Relaxed structures: Mg2HfO4

In Mg2HfO4, every Hf atom was replaced by Ti or Zr. Each began in the structure of Mg2HfO4, and the atoms and the lattice relaxed within its symmetry.

Mg2HfO4 (C2/m), relaxed in LDA (GPAW):
{"group": "C2/m", "cell": {"a": 10.879, "b": 3.265, "c": 5.076, "beta": 106.34}, "sites": [["Hf", "2a", 0, 0, 0], ["Mg", "4i", 0.1456, 0.5, 0.5204], ["O", "4i", 0.051, 0.5, 0.7923], ["O", "4i", 0.1639, 0, 0.3192]]}

Mg2TiO4 (C2/m), unstable to distortion according to a learned potential, relaxed in LDA (GPAW):
{"group": "C2/m", "cell": {"a": 10.846, "b": 3.107, "c": 4.926, "beta": 108.55}, "sites": [["Mg", "4i", 0.1437, 0.5, 0.5256], ["O", "4i", 0.048, 0.5, 0.7974], ["O", "4i", 0.1625, 0, 0.3014], ["Ti", "2a", 0, 0, 0]]}

Mg2ZrO4 (C2/m), relaxed in LDA (GPAW):
{"group": "C2/m", "cell": {"a": 10.846, "b": 3.287, "c": 5.079, "beta": 106.17}, "sites": [["Mg", "4i", 0.145, 0.5, 0.5181], ["O", "4i", 0.0503, 0.5, 0.7911], ["O", "4i", 0.1641, 0, 0.3197], ["Zr", "2a", 0, 0, 0]]}

Mg2TiO4 (C2/m), held on the lattice of Mg2HfO4, relaxed in r2SCAN (VASP):
{"group": "C2/m", "cell": {"a": 10.949, "b": 3.29, "c": 5.117, "beta": 106.42}, "sites": [["Mg", "4i", 0.1417, 0.5, 0.5147], ["O", "4i", 0.0487, 0.5, 0.8005], ["O", "4i", 0.1582, 0, 0.3064], ["Ti", "2a", 0, 0, 0]]}

Mg2TiO4 (C2/m), held on the lattice of Mg2HfO4, relaxed in PBEsol (VASP):
{"group": "C2/m", "cell": {"a": 10.998, "b": 3.286, "c": 5.116, "beta": 106.56}, "sites": [["Mg", "4i", 0.1413, 0.5, 0.5148], ["O", "4i", 0.0484, 0.5, 0.8016], ["O", "4i", 0.1581, 0, 0.3042], ["Ti", "2a", 0, 0, 0]]}

Mg2TiO4 (C2/m), held on the lattice of Mg2HfO4, relaxed in LDA (GPAW):
{"group": "C2/m", "cell": {"a": 10.879, "b": 3.265, "c": 5.076, "beta": 106.34}, "sites": [["Mg", "4i", 0.1414, 0.5, 0.5145], ["O", "4i", 0.0481, 0.5, 0.8011], ["O", "4i", 0.1583, 0, 0.3047], ["Ti", "2a", 0, 0, 0]]}
